Crystal record: ScNbFe4 (F-43m)

This crystal was built from ZrNbFe4 (F-43m) by replacing Zr by Sc.

How was it computed?
VASP relaxed the cell in PBE, with PBE PAW potentials (Sc_sv, Fe, Nb_sv), a 450 eV cutoff, Gaussian smearing of 0.1 eV. A copy was also relaxed with the machine-learned potential SevenNet-0.

Computing times, on virtual CPUs of a shared server
Method | k-points | One run
PBE (VASP) | 10×10×10 | 2.2 min on 2 CPUs
SevenNet-0 | n/a | under 1 s on 1 CPU
One run is the wall time to compute the 6-atom cell from scratch, at fixed geometry with those k-points, plus any analysis of its bands, orbitals and charges, which differs between methods.

The density of states is a broadened average over interpolated bands, and can be 20% or more from the value at the Fermi level itself. Bulk ScNbFe4 was computed with parallel spins. At its relaxed geometry under PBE, the lower of two antiparallel starts ends about 60 meV per magnetic atom higher, and no other order was tried.

Where are the atoms?
The crystal is cubic (F-43m). Its primitive cell in JSON:
{"lattice_angstrom": [[-3.4425, 0.0, -3.4425], [0.0, -3.4425, -3.4425], [-3.4425, -3.4425, 0.0]], "species": ["Fe", "Fe", "Fe", "Fe", "Sc", "Nb"], "fractional": [[0.6245, 0.1252, 0.1252], [0.1252, 0.1252, 0.1252], [0.1252, 0.6245, 0.1252], [0.1252, 0.1252, 0.6245], [0.75, 0.75, 0.75], [0.5, 0.5, 0.5]]}

What does the calculation predict?
Property | PBE | SevenNet-0
Formation energy (eV/atom) | −0.208 | −0.277
Spin moment per atom (μB) | 0.96 | n/a
Volume per atom (Å³) | 13.60 | 13.54
Bulk modulus (GPa) | n/a | 166
Density of states at E_F (states/eV per atom) | 0.85 | n/a

It has no band gap in PBE, and the states at the Fermi level are mainly Fe d.

What has been measured?
A sample of this composition has been made, with a cell that fits P63/mmc (El Bidaoui et al., 2024).

What is known of its stability?
At 0 K, SevenNet-0 finds no imaginary vibration in a supercell of 48 atoms.